Relaxed structures: VRh2Ga

In VRh2Ga, one Rh atom in 16 was replaced by Fe or Ag. All runs used one cell of 32 atoms, in which the atoms and the lattice relaxed.

Fe substituting for Rh in VRh2Ga (I4/mmm), 1 in 16, spin-polarized, relaxed in r2SCAN:
{"group": "I-4m2", "cell": {"a": 7.917, "c": 13.797}, "sites": [["Fe", "2d", 0, 0.5, 0.75], ["Ga", "8i", 0, 0.2468, 0.6262], ["Ga", "8i", 0, 0.2535, 0.1232], ["Rh", "2a", 0, 0, 0], ["Rh", "2b", 0, 0, 0.5], ["Rh", "2c", 0, 0.5, 0.25], ["Rh", "4e", 0, 0, 0.2464], ["Rh", "4f", 0, 0.5, 0.5072], ["Rh", "8g", 0.2493, 0.2493, 0], ["Rh", "8h", 0.2483, 0.2517, 0.75], ["V", "8i", 0, 0.2517, 0.3759], ["V", "8i", 0, 0.2519, 0.8718]]}

Fe substituting for Rh in VRh2Ga (I4/mmm), 1 in 16, spin-polarized, relaxed in PBEsol:
{"group": "I-4m2", "cell": {"a": 7.811, "c": 13.874}, "sites": [["Fe", "2d", 0, 0.5, 0.75], ["Ga", "8i", 0, 0.2471, 0.1241], ["Ga", "8i", 0, 0.2518, 0.6264], ["Rh", "2a", 0, 0, 0], ["Rh", "2b", 0, 0, 0.5], ["Rh", "2c", 0, 0.5, 0.25], ["Rh", "4e", 0, 0, 0.2495], ["Rh", "4f", 0, 0.5, 0.0011], ["Rh", "8g", 0.2495, 0.2495, 0.5], ["Rh", "8h", 0.249, 0.251, 0.75], ["V", "8i", 0, 0.2507, 0.3763], ["V", "8i", 0, 0.2587, 0.8694]]}

Ag substituting for Rh in VRh2Ga (I4/mmm), 1 in 16, spin-polarized, relaxed in r2SCAN:
{"group": "I-4m2", "cell": {"a": 7.914, "c": 13.989}, "sites": [["Ag", "2d", 0, 0.5, 0.75], ["Ga", "8i", 0, 0.2468, 0.6225], ["Ga", "8i", 0, 0.2532, 0.125], ["Rh", "2a", 0, 0, 0], ["Rh", "2b", 0, 0, 0.5], ["Rh", "2c", 0, 0.5, 0.25], ["Rh", "4e", 0, 0, 0.2513], ["Rh", "4f", 0, 0.5, 0.5031], ["Rh", "8g", 0.2494, 0.2494, 0], ["Rh", "8h", 0.2495, 0.2505, 0.75], ["V", "8i", 0, 0.2407, 0.8776], ["V", "8i", 0, 0.2506, 0.3754]]}

Ag substituting for Rh in VRh2Ga (I4/mmm), 1 in 16, spin-polarized, relaxed in PBEsol:
{"group": "I-4m2", "cell": {"a": 7.816, "c": 14.09}, "sites": [["Ag", "2d", 0, 0.5, 0.75], ["Ga", "8i", 0, 0.248, 0.6234], ["Ga", "8i", 0, 0.254, 0.1248], ["Rh", "2a", 0, 0, 0], ["Rh", "2b", 0, 0, 0.5], ["Rh", "2c", 0, 0.5, 0.25], ["Rh", "4e", 0, 0, 0.2514], ["Rh", "4f", 0, 0.5, 0.5038], ["Rh", "8g", 0.2495, 0.2495, 0], ["Rh", "8h", 0.2498, 0.2502, 0.25], ["V", "8i", 0, 0.2397, 0.8778], ["V", "8i", 0, 0.2499, 0.3753]]}
